Tetragonal Li4Sr4BiSb3 from first principles

This crystal was built from LiSrBi (P4/nmm) by replacing 75% of the Bi by Sb in an ordered pattern.

How was it computed?
HSE06: hybrid DFT (our DFT code), gave the structure
r2SCAN: meta-GGA DFT (our DFT code), relaxed for itself
PET-MAD-S 1.6: machine-learned potential, relaxed for itself
r2SCAN+rVV10: meta-GGA DFT (VASP), at the HSE06 geometry

Computing times, on virtual CPUs of a shared AMD EPYC server
Method | k-points | One run
HSE06 (our DFT code) | 4×4×4 | 65 s on 4 CPUs
r2SCAN (our DFT code) | 4×4×4 | 53 s on 1 CPU
r2SCAN+rVV10 (VASP) | 4×4×4 | not given
HSE12 (our DFT code) | 3×3×3 | 50 s on 2 CPUs
PET-MAD-S 1.6 | n/a | under 1 s on 1 CPU
One run is the wall time to compute the 12-atom cell from scratch, at fixed geometry with those k-points, plus any analysis of its bands, orbitals and charges, which differs between methods. Semilocal runs correct the energies, forces and stresses of HSE12 (our DFT code) for a coarse k-mesh, and a single run's time leaves them out.

Spin-orbit coupling is left out of the properties listed below, though the crystal holds Bi and Sb.

Where are the atoms?
Tetragonal, I4mm (No. 107), with a = 6.737 Å, c = 14.850 Å
Li 8c (0.248, 0.248, 0.2492)
Sr 4b (0, 1/2, 0.4101), 2a (0, 0, 0.5905), 2a (0, 0, 0.0917)
Sb 4b (0, 1/2, 0.1395), 2a (0, 0, 0.3605)
Bi 2a (0, 0, 0.8612)

What is known of its stability?
At 0 K, PBEsol in our DFT code finds no imaginary vibration at the zone centre.

What does the calculation predict?
Property | HSE06 | r2SCAN | PET-MAD-S 1.6 | r2SCAN+rVV10
Band gap (eV) | 1.24 | 1.07 | n/a | 1.00
Formation energy (eV/atom) | −1.051 | −1.096 | −1.106 | n/a
Volume per atom (Å³) | 28.08 | 28.25 | 28.08 | n/a
Bulk modulus (GPa) | 35 | 35 | 33 | n/a
Harmonic-mean hole mass (m_e) | n/a | 0.28 | n/a | 0.28
Shear modulus (GPa) | 25 | 25 | 27 | n/a
Debye temperature from elasticity (K) | 250 | 251 | 260 | n/a

In HSE06 the gap is nearly direct in this ordered cell. PBEsol in our DFT code disagrees on the band gap, giving 0.62 eV.